Relaxed structures: SnSi3Ge4

Biaxial strain was applied to SnSi3Ge4 in the (010) plane. Positive strain is tensile. Indices refer to the conventional cell of the ordered crystal (Amm2). On the cubic axes of the simpler crystal in which Si and Sn aren't told apart, (010) is of the type {110}. The atoms and the rest of the lattice relaxed, so that the only stress is the imposed one.

SnSi3Ge4 (Amm2), -2.4% biaxial strain in the (010) plane, relaxed in PBE (GPAW):
{"group": "Amm2", "cell": {"a": 3.969, "b": 8.258, "c": 11.257}, "sites": [["Ge", "2b", 0.5, 0, 0.1264], ["Ge", "2b", 0.5, 0, 0.639], ["Ge", "4d", 0, 0.2368, 0.8706], ["Si", "2a", 0, 0, 0.9991], ["Si", "4e", 0.5, 0.2487, 0.7489], ["Sn", "2a", 0, 0, 0.4965]]}

SnSi3Ge4 (Amm2), -1.2% biaxial strain in the (010) plane, relaxed in PBE (GPAW):
{"group": "Amm2", "cell": {"a": 4.017, "b": 8.202, "c": 11.395}, "sites": [["Ge", "2b", 0.5, 0, 0.1253], ["Ge", "2b", 0.5, 0, 0.6384], ["Ge", "4d", 0, 0.2373, 0.8699], ["Si", "2a", 0, 0, 0.9992], ["Si", "4e", 0.5, 0.2489, 0.7496], ["Sn", "2a", 0, 0, 0.498]]}

SnSi3Ge4 (Amm2), +1.2% biaxial strain in the (010) plane, relaxed in PBE (GPAW):
{"group": "Amm2", "cell": {"a": 4.115, "b": 8.107, "c": 11.672}, "sites": [["Ge", "2b", 0.5, 0, 0.1234], ["Ge", "2b", 0.5, 0, 0.6377], ["Ge", "4d", 0, 0.2386, 0.8689], ["Si", "2a", 0, 0, 0.9988], ["Si", "4e", 0.5, 0.2498, 0.7506], ["Sn", "2a", 0, 0, 0.501]]}

SnSi3Ge4 (Amm2), +2.4% biaxial strain in the (010) plane, relaxed in PBE (GPAW):
{"group": "Amm2", "cell": {"a": 4.164, "b": 8.063, "c": 11.81}, "sites": [["Ge", "2b", 0.5, 0, 0.1227], ["Ge", "2b", 0.5, 0, 0.6372], ["Ge", "4d", 0, 0.2391, 0.8684], ["Si", "2a", 0, 0, 0.9988], ["Si", "4e", 0.5, 0.25, 0.2511], ["Sn", "2a", 0, 0, 0.5024]]}

SnSi3Ge4 (Amm2), +2.4% biaxial strain in the (010) plane, other dimensions held, relaxed in PBE (GPAW):
{"group": "Amm2", "cell": {"a": 4.164, "b": 8.149, "c": 11.81}, "sites": [["Ge", "2b", 0.5, 0, 0.1232], ["Ge", "2b", 0.5, 0, 0.6374], ["Ge", "4d", 0, 0.2389, 0.8688], ["Si", "2a", 0, 0, 0.9987], ["Si", "4e", 0.5, 0.2495, 0.7507], ["Sn", "2a", 0, 0, 0.5015]]}
